Relaxed structures: GaBN2

Films of GaBN2 with (11-20) faces were cut to different thicknesses. Each has the bulk's composition, and bare surfaces. The in-plane lattice was held at the bulk's, and all atoms relaxed.

GaBN2 (P3m1), relaxed in HSE06 (VASP):
{"group": "P3m1", "cell": {"a": 2.876, "c": 4.767}, "sites": [["B", "1a", 0, 0, 0.4853], ["Ga", "1b", "1/3", "2/3", 0.9989], ["N", "1a", 0, 0, 0.1702], ["N", "1b", "1/3", "2/3", 0.5956]]}

The (11-20) surface of GaBN2 (P3m1), 4.3 Å film, relaxed in HSE06 (VASP):
12
Lattice="4.7669 0 0 0 4.9818 0 0 0 15.8733" pbc="T T F"
N 3.858 4.171 6.388
Ga 0.072 2.62 6.486
N 1.909 2.56 6.668
B 2.531 3.909 6.822
Ga 4.725 0.004 7.937
B 2.427 1.708 7.937
N 3.977 1.699 7.937
N 1.925 4.945 7.937
B 2.531 3.909 9.051
N 1.909 2.56 9.205
Ga 0.072 2.62 9.387
N 3.858 4.171 9.486

The (11-20) surface of GaBN2 (P3m1), 5.7 Å film, relaxed in HSE06 (VASP):
16
Lattice="4.7669 0 0 0 4.9818 0 0 0 17.31" pbc="T T F"
N 3.881 4.123 6.28
Ga 0.082 2.602 6.461
N 1.887 2.646 6.757
B 2.528 3.987 6.767
N 1.854 0.161 7.333
B 2.518 1.485 7.336
Ga 4.759 4.952 7.749
N 3.943 1.633 7.805
N 3.943 4.124 9.505
Ga 4.759 2.461 9.561
N 1.854 2.651 9.977
B 2.518 3.975 9.974
B 2.528 1.497 10.543
N 1.887 0.155 10.553
Ga 0.082 0.111 10.849
N 3.881 1.632 11.03

The (11-20) surface of GaBN2 (P3m1), 7.2 Å film, relaxed in HSE06 (VASP):
20
Lattice="4.7669 0 0 0 4.9818 0 0 0 18.7466" pbc="T T F"
N 3.815 4.16 6.353
Ga 0.04 2.621 6.471
N 1.844 2.608 6.846
B 2.527 3.928 6.933
Ga 4.766 4.971 7.813
N 3.978 1.669 7.854
B 2.444 1.687 7.982
N 1.949 4.96 7.989
N 1.989 2.406 9.373
Ga 0.048 2.466 9.373
B 2.478 4.173 9.373
N 4.004 4.171 9.373
B 2.444 1.687 10.764
N 1.949 4.96 10.758
N 3.978 1.669 10.892
Ga 4.766 4.971 10.934
B 2.527 3.928 11.814
N 1.844 2.608 11.901
Ga 0.04 2.621 12.276
N 3.815 4.16 12.394

The (11-20) surface of GaBN2 (P3m1), 8.6 Å film, relaxed in HSE06 (VASP):
24
Lattice="4.7669 0 0 0 4.9818 0 0 0 20.1833" pbc="T T F"
N 3.79 4.161 6.341
Ga 0.019 2.625 6.47
N 1.814 2.627 6.903
B 2.51 3.946 6.954
N 3.964 1.665 7.846
Ga 4.761 4.974 7.784
N 1.939 0.004 7.988
B 2.436 1.67 7.994
N 4.015 4.155 9.338
N 1.991 2.429 9.448
Ga 0.056 2.463 9.353
B 2.498 4.154 9.436
B 2.498 1.663 10.747
N 1.991 4.92 10.736
N 4.015 1.664 10.846
Ga 0.056 4.954 10.83
N 1.939 2.495 12.195
B 2.436 4.161 12.189
N 3.964 4.156 12.338
Ga 4.761 2.483 12.399
B 2.51 1.455 13.229
N 1.814 0.136 13.28
Ga 0.019 0.134 13.713
N 3.79 1.67 13.842
